Monoclinic Os2N3F3 from first principles

This crystal was built from Re2N3F3 (C2; itself made from ReO3 by substitution) by replacing Re by Os.

Structure relaxed by PBEsol in the program VASP.

Computing times, on virtual CPUs of a shared server
Method | k-points | One run
PBEsol (VASP) | 9×9×9 | 3.5 min on 2 CPUs
r2SCAN+rVV10 (VASP) | 9×9×9 | 5.2 min on 6 CPUs
One run is the wall time to compute the 8-atom cell from scratch, at fixed geometry with those k-points, plus any analysis of its bands, orbitals and charges, which differs between methods.

The density of states is a broadened average over interpolated bands, and can be 20% or more from the value at the Fermi level itself.

Formation energy (eV/atom): PBEsol gives −0.448
Volume per atom (Å³): PBEsol gives 12.19
Density of states at E_F (states/eV per atom): PBEsol gives 0.29

It has no band gap in PBEsol, and the states at the Fermi level are mainly Os d and N p. In Quantum ESPRESSO, PBEsol gives a formation energy of −0.503 eV/atom. The machine-learned potential SevenNet-l3i5 has no result, as it relaxes the crystal to another structure.

data_Os2N3F3
_symmetry_space_group_name_H-M 'C2'
_symmetry_Int_Tables_number 5
_cell_length_a 8.37
_cell_length_b 5.141
_cell_length_c 4.557
_cell_angle_alpha 90
_cell_angle_beta 95.84
_cell_angle_gamma 90
loop_
_atom_site_label
_atom_site_fract_x
_atom_site_fract_y
_atom_site_fract_z
N1 0.3067 0.6818 0.0093
N2 0 0.3819 0.5
F1 0.3325 0.3401 0.5109
F2 0 0.6364 0
Os1 0.1726 0.469 0.7679